Relaxed structures: Mn14FeCo

In Mn14FeCo, every Fe atom was replaced by V, Cr or Ru. Each began in the structure of Mn14FeCo, and the atoms and the lattice relaxed within its symmetry.

Mn14VCo (P4/mmm), relaxed in r2SCAN (VASP):
{"group": "P4/mmm", "cell": {"a": 4.954, "c": 6.909}, "sites": [["Co", "1b", 0, 0, 0.5], ["Mn", "1a", 0, 0, 0], ["Mn", "1c", 0.5, 0.5, 0], ["Mn", "2e", 0, 0.5, 0.5], ["Mn", "2f", 0, 0.5, 0], ["Mn", "8r", 0.2441, 0.2441, 0.2449], ["V", "1d", 0.5, 0.5, 0.5]]}

Mn14RuCo (P4/mmm), relaxed in r2SCAN (VASP):
{"group": "P4/mmm", "cell": {"a": 4.935, "c": 6.997}, "sites": [["Co", "1b", 0, 0, 0.5], ["Mn", "1a", 0, 0, 0], ["Mn", "1c", 0.5, 0.5, 0], ["Mn", "2e", 0, 0.5, 0.5], ["Mn", "2f", 0, 0.5, 0], ["Mn", "8r", 0.2444, 0.2444, 0.2452], ["Ru", "1d", 0.5, 0.5, 0.5]]}
